Crystal record: SrBi2HfS4O2 (P1)

This crystal was modelled from SrBi2HfO6 (R3) by replacing 66.7% of the O by S in an ordered pattern.

Method
VASP relaxed the cell in r2SCAN, with PBE PAW potentials (O, S, Sr_sv, Hf_pv, Bi_d), a 520 eV cutoff, Gaussian smearing of 0.02 eV. That geometry also served for the hybrid HSE06 (VASP). A copy was also relaxed with PBEsol (VASP).

Computing times, on virtual CPUs of a shared Intel Xeon server
Method | k-points | One run
r2SCAN (VASP) | 5×5×5 | 3.8 min on 16 CPUs
PBEsol (VASP) | 5×5×5 | 3 min on 8 CPUs
SCAN (VASP) | 5×5×5 | 12 min on 4 CPUs
r2SCANh (VASP) | 3×3×3 | 12 min on 16 CPUs
HSE06 (VASP) | 3×3×3 | 14 min on 16 CPUs
One run is the wall time to compute the 10-atom cell from scratch, at fixed geometry with those k-points, plus any analysis of its bands, orbitals and charges, which differs between methods.

Spin-orbit coupling is left out of the properties listed below, though the crystal holds Bi. The formation energy's elemental references include the S8 molecule.

Structure
The crystal is triclinic (P1). Its primitive cell in fractional coordinates:
a, b, c = 7.103, 6.718, 7.297 Å; α, β, γ = 61.68°, 54.55°, 61.31°
S 0.1973 0.5752 0.8384
S 0.6166 0.8284 0.2449
S 0.7962 0.2246 0.6331
S 0.1607 0.6943 0.3262
O 0.3371 0.19 0.575
O 0.7229 0.3668 0.1434
Sr 0.0244 0.0449 0.9606
Hf 0.5 0.4239 0.4535
Bi 0.7751 0.7169 0.8772
Bi 0.2235 0.2888 0.3015

Properties
Property | r2SCAN | HSE06 | PBEsol
Band gap (eV) | 2.07 | 2.57 | 1.55
Formation energy (eV/atom) | −1.637 | n/a | −1.490
Volume per atom (Å³) | 23.93 | n/a | 23.14
Harmonic-mean electron mass (m_e) | 0.855 | n/a | 0.849
Harmonic-mean hole mass (m_e) | 0.99 | n/a | 0.86

In r2SCAN the gap is indirect; the valence edge is mainly S p.

Stability
At 0 K, the machine-learned potential MACE-MPA-0 finds no imaginary vibration in a supercell of 80 atoms.